Relaxed structures: Ga3As2Sb

In Ga3As2Sb, every Ga atom was replaced by Al or In. Each began in the structure of Ga3As2Sb, and the atoms and the lattice relaxed within its symmetry.

In3As2Sb (I-4m2), relaxed in PBE (GPAW) (doubtful):
{"group": "I-4m2", "cell": {"a": 4.475, "c": 18.906}, "sites": [["As", "4f", 0, 0.5, 0.5795], ["In", "2a", 0, 0, 0], ["In", "4e", 0, 0, 0.3409], ["Sb", "2c", 0, 0.5, 0.25]]}

Al3As2Sb (I-4m2), held on the lattice of Ga3As2Sb, relaxed in PBE (GPAW):
{"group": "I-4m2", "cell": {"a": 4.192, "c": 17.704}, "sites": [["Al", "2a", 0, 0, 0], ["Al", "4e", 0, 0, 0.3418], ["As", "4f", 0, 0.5, 0.5789], ["Sb", "2c", 0, 0.5, 0.25]]}
